Relaxed structures: NbTi3O8

Shear strain was applied to NbTi3O8 between [100] and [010]. The strain is the decrease of the right angle between them, in hundredths of a radian. Indices refer to the conventional cell of the ordered crystal (C222). On the tetragonal axes of the simpler crystal in which Ti and Nb aren't told apart, [010] is of the type <001> and [100] is of the type <110>. Only the atoms relaxed in the strained cells.

NbTi3O8 (C222), +1.5% shear strain between [100] and [010], spin-polarized, relaxed in PBE (VASP):
{"group": "P2", "cell": {"a": 5.465, "b": 5.466, "c": 5.547, "beta": 118.65}, "sites": [["Nb", "1c", 0.5, 0.5039, 0], ["O", "2e", 0.2074, 0.7538, 0.9145], ["O", "2e", 0.2077, 0.9975, 0.414], ["O", "2e", 0.2916, 0.2513, 0.086], ["O", "2e", "7/24", 0.4977, 0.5849], ["Ti", "1a", 0, 0.004, 0], ["Ti", "1b", 0, 0.7535, 0.5], ["Ti", "1d", 0.5, 0.2382, 0.5]]}

NbTi3O8 (C222), +3% shear strain between [100] and [010], spin-polarized, relaxed in PBE (VASP):
{"group": "P2", "cell": {"a": 5.465, "b": 5.466, "c": 5.511, "beta": 117.99}, "sites": [["Nb", "1c", 0.5, 0.5077, 0], ["O", "2e", 0.2082, 0.7562, 0.9146], ["O", "2e", 0.2083, 0.995, 0.4138], ["O", "2e", 0.2911, 0.4954, 0.5852], ["O", "2e", 0.2911, 0.2538, 0.0865], ["Ti", "1a", 0, 0.008, 0], ["Ti", "1b", 0, 0.7494, 0.5], ["Ti", "1d", 0.5, 0.2341, 0.5]]}

NbTi3O8 (C222), +4.5% shear strain between [100] and [010], spin-polarized, relaxed in PBE (VASP):
{"group": "P2", "cell": {"a": 5.466, "b": 5.466, "c": 5.476, "beta": 117.33}, "sites": [["Nb", "1c", 0.5, 0.5114, 0], ["O", "2e", 0.2085, 0.7582, 0.9145], ["O", "2e", 0.2086, 0.9929, 0.4135], ["O", "2e", 0.2907, 0.4934, 0.5854], ["O", "2e", 0.291, 0.2557, 0.087], ["Ti", "1a", 0, 0.0119, 0], ["Ti", "1b", 0, 0.7457, 0.5], ["Ti", "1d", 0.5, 0.2304, 0.5]]}
